Relaxed structures: La2O2S

Biaxial strain was applied to La2O2S in the (0001) plane. Positive strain is tensile. The atoms and the rest of the lattice relaxed, so that the only stress is the imposed one.

La2O2S (P-3m1), -0.75% biaxial strain in the (0001) plane, relaxed in PBE (VASP):
{"group": "P-3m1", "cell": {"a": 4.033, "c": 7.008}, "sites": [["La", "2d", "1/3", "2/3", 0.2201], ["O", "2d", "1/3", "2/3", 0.8718], ["S", "1b", 0, 0, 0.5]]}

La2O2S (P-3m1), +0.75% biaxial strain in the (0001) plane, relaxed in PBE (VASP):
{"group": "P-3m1", "cell": {"a": 4.093, "c": 6.918}, "sites": [["La", "2d", "1/3", "2/3", 0.2196], ["O", "2d", "1/3", "2/3", 0.8718], ["S", "1b", 0, 0, 0.5]]}

La2O2S (P-3m1), +1.5% biaxial strain in the (0001) plane, relaxed in PBE (VASP):
{"group": "P-3m1", "cell": {"a": 4.124, "c": 6.873}, "sites": [["La", "2d", "1/3", "2/3", 0.2194], ["O", "2d", "1/3", "2/3", 0.8718], ["S", "1b", 0, 0, 0.5]]}

La2O2S (P-3m1), +1.5% biaxial strain in the (0001) plane, other dimensions held, relaxed in PBE (VASP):
{"group": "P-3m1", "cell": {"a": 4.124, "c": 6.963}, "sites": [["La", "2d", "1/3", "2/3", 0.2185], ["O", "2d", "1/3", "2/3", 0.8728], ["S", "1b", 0, 0, 0.5]]}
